Computed properties of CaIn4BiSb (Cm)

CaIn4BiSb was built from BaIn4Bi2 (C2/m) by replacing Ba by Ca, then replacing 50% of the Bi by Sb in an ordered pattern.

PBEsol: plane-wave DFT, gave the structure
HSE06: hybrid DFT, relaxed for itself
PET-MAD-S 1.6: machine-learned potential, relaxed for itself

Computing times, on virtual CPUs of a shared AMD EPYC server
Method | k-points | One run
PBEsol | 9×9×5 | 2.2 min on 1 CPU
r2SCAN | 9×9×5 | 2 min on 1 CPU
HSE12 | 7×7×4 | 87 s on 6 CPUs
HSE06 | 7×7×4 | 83 s on 6 CPUs
PET-MAD-S 1.6 | n/a | under 1 s on 1 CPU
One run is the wall time to compute the 7-atom cell from scratch, at fixed geometry with those k-points, plus any analysis of its bands, orbitals and charges, which differs between methods.

HSE06 tends to make a metal's bands too wide and its moments too large, so a GGA is often nearer to measurement. The density of states is a broadened average over interpolated bands, and can be 20% or more from the value at the Fermi level itself.

The crystal is monoclinic (Cm). Its primitive cell in POSCAR format:
CaIn4BiSb
1.0
5.487 -2.1756 0.0799
5.487 2.1756 0.0799
-1.7647 0 7.8032
In Ca Sb Bi
4 1 1 1
Direct
0.1523 0.1523 0.4254
0.8488 0.8488 0.5788
0.4424 0.4424 0.3062
0.5631 0.5631 0.699
0.9959 0.9959 0.9936
0.2688 0.2688 0.8523
0.7287 0.7287 0.1448

At 0 K, PBEsol finds no imaginary vibration at the zone centre, though PET-MAD-S 1.6 finds it unstable, with imaginary vibration in a supercell of 56 atoms (down to 27i cm⁻¹).

Formation energy (eV/atom): PBEsol gives −0.221, HSE06 gives −0.209, PET-MAD-S 1.6 gives −0.226
Volume per atom (Å³): PBEsol gives 26.70, HSE06 gives 28.25, PET-MAD-S 1.6 gives 28.21
Bulk modulus (GPa): PBEsol gives 42, PET-MAD-S 1.6 gives 34
Density of states within 0.4 eV of E_F (states/eV per atom): PBEsol gives 0.48, HSE06 gives 0.42
Shear modulus (GPa): PBEsol gives 8, PET-MAD-S 1.6 gives 11
Debye temperature from elasticity (K): PBEsol gives 120, PET-MAD-S 1.6 gives 139

It has no band gap in PBEsol. It has none in HSE12 or HSE06 either.